Relaxed structures: Li5Cl3Br2

In Li5Cl3Br2, one Br atom in 8 was replaced by S or I. All runs used one cell of 40 atoms, in which the atoms and the lattice relaxed.

Li5Cl3Br2 (R-3m), relaxed in LDA (GPAW):
{"group": "R-3m", "cell": {"a": 3.626, "c": 44.297}, "sites": [["Br", "6c", 0, 0, 0.4007], ["Cl", "3a", 0, 0, 0], ["Cl", "6c", 0, 0, 0.1986], ["Li", "3b", 0, 0, 0.5], ["Li", "6c", 0, 0, 0.103], ["Li", "6c", 0, 0, 0.3015]]}

S substituting for Br in Li5Cl3Br2 (R-3m), 1 in 8, spin-polarized, relaxed in LDA (GPAW):
{"group": "R3m", "cell": {"a": 7.177, "c": 44.69}, "sites": [["Br", "3a", 0, 0, 0.0992], ["Br", "9b", 0, 0.5, 0.9007], ["Br", "9b", 0.0002, 0.5001, 0.0992], ["Cl", "3a", 0, 0, 0.3011], ["Cl", "3a", 0, 0, 0.5003], ["Cl", "3a", 0, 0, 0.6987], ["Cl", "9b", 0.0012, 0.5006, 0.3018], ["Cl", "9b", 0.1668, 0.3335, 0.032], ["Cl", "9b", 0.1673, 0.3345, 0.8329], ["Li", "3a", 0, 0, 0.0005], ["Li", "3a", 0, 0, 0.1976], ["Li", "3a", 0, 0, 0.397], ["Li", "3a", 0, 0, 0.6038], ["Li", "3a", 0, 0, 0.801], ["Li", "9b", 0.0003, 0.5001, 0.397], ["Li", "9b", 0.0034, 0.5017, 0], ["Li", "9b", 0.0159, 0.5079, 0.6032], ["Li", "9b", 0.1683, 0.3366, 0.1348], ["Li", "9b", 0.1746, 0.3493, 0.5316], ["S", "3a", 0, 0, 0.9007]]}

I substituting for Br in Li5Cl3Br2 (R-3m), 1 in 8, relaxed in LDA (GPAW):
{"group": "R3m", "cell": {"a": 7.303, "c": 44.509}, "sites": [["Br", "3a", 0, 0, 0.0985], ["Br", "9b", 0.0001, 0.5, 0.0992], ["Br", "9b", 0.1667, 0.3333, 0.2341], ["Cl", "3a", 0, 0, 0.3023], ["Cl", "3a", 0, 0, 0.4991], ["Cl", "3a", 0, 0, 0.6993], ["Cl", "9b", 0.0031, 0.5015, 0.3023], ["Cl", "9b", 0.1668, 0.3337, 0.0321], ["Cl", "9b", 0.1683, 0.3365, 0.8324], ["I", "3a", 0, 0, 0.9007], ["Li", "3a", 0, 0, 0.1986], ["Li", "3a", 0, 0, 0.3971], ["Li", "3a", 0, 0, 0.6029], ["Li", "3a", 0, 0, 0.8016], ["Li", "3a", 0, 0, 0], ["Li", "9b", 0.0001, 0.5001, 0.397], ["Li", "9b", 0.0046, 0.5023, 0.8007], ["Li", "9b", 0.0122, 0.5061, 0.1969], ["Li", "9b", 0.1688, 0.3375, 0.3341], ["Li", "9b", 0.1726, 0.3453, 0.9378]]}
